Cubic YGe3 from first principles

This crystal was modelled from YGa3 (Pm-3m) by replacing Ga by Ge.

PBEsol: plane-wave DFT (our DFT code), gave the structure
HSE06: hybrid DFT (our DFT code), relaxed for itself

Computing times, on virtual CPUs of a shared AMD EPYC server
Method | k-points | One run
PBEsol (our DFT code) | 9×9×9 | 11 s on 1 CPU
r2SCAN (our DFT code) | 9×9×9 | 20 s on 1 CPU
TM (VASP) | 9×9×9 | not given
HSE06 (our DFT code) | 7×7×7 | 37 s on 2 CPUs
One run is the wall time to compute the 4-atom cell from scratch, at fixed geometry with those k-points, plus any analysis of its bands, orbitals and charges, which differs between methods.

The plasma energy is the unscreened one, from the bands' slopes on the Fermi surface, which was sampled on a fine grid of its own, and not on the k-mesh. It is not the plasmon's energy, which is shifted by transitions between bands. Among metals that have been measured, Drude fits to optical data mostly come within 10% of such values for simple and noble metals. They are up to about 40% lower for transition metals and their compounds, and lower still for strongly correlated ones. The product ρλ of resistivity and mean free path follows from the Fermi surface alone, which was sampled on a fine grid of its own, and not on the k-mesh. It assumes one mean free path λ for all electrons, and gives neither ρ nor λ by itself. The smaller it is, the less resistivity a thin film's or wire's surfaces add. As a guide to real films it is rough: among metals that have been measured, fits to resistivity against thickness match it for some, and are larger for most, at times tenfold. HSE06 tends to make a metal's bands too wide and its moments too large, so a GGA is often nearer to measurement.

Method | Formation energy (eV/atom) | Volume per atom (Å³) | Drude plasma energy (mean over directions), in eV | Resistivity times mean free path, ρλ (mean over directions), in 10⁻¹⁶ Ω m²
PBEsol | −0.473 | 19.29 | 8.43 | 7.44
HSE06 | −0.375 | 19.88 | n/a | n/a

It has no band gap in PBEsol, and the states at the Fermi level are mainly Ge p and Y d. It has none in HSE06 either.

At 0 K, PBEsol finds an imaginary vibration in a supercell of 864 atoms, which may only come from too few k-points, though PBEsol in the program Quantum ESPRESSO finds no imaginary vibration at the zone centre.

data_YGe3
_symmetry_space_group_name_H-M 'Pm-3m'
_symmetry_Int_Tables_number 221
_cell_length_a 4.257
_cell_length_b 4.257
_cell_length_c 4.257
_cell_angle_alpha 90
_cell_angle_beta 90
_cell_angle_gamma 90
loop_
_atom_site_label
_atom_site_fract_x
_atom_site_fract_y
_atom_site_fract_z
Ge1 0 0.5 0.5
Y1 0 0 0